Relaxed structures: AuGaTe2

In AuGaTe2, every Te atom was replaced by S or Se. Each began in the structure of AuGaTe2, and the atoms and the lattice relaxed within its symmetry.

AuGaS2 (P-3m1), unstable to distortion according to a learned potential, relaxed in PBEsol (GPAW):
{"group": "P-3m1", "cell": {"a": 3.549, "c": 6.424}, "sites": [["Au", "1b", 0, 0, 0.5], ["Ga", "1a", 0, 0, 0], ["S", "2d", "1/3", "2/3", 0.2263]]}

AuGaSe2 (P-3m1), unstable to distortion according to a learned potential, relaxed in PBEsol (GPAW):
{"group": "P-3m1", "cell": {"a": 3.75, "c": 6.579}, "sites": [["Au", "1b", 0, 0, 0.5], ["Ga", "1a", 0, 0, 0], ["Se", "2d", "1/3", "2/3", 0.2418]]}
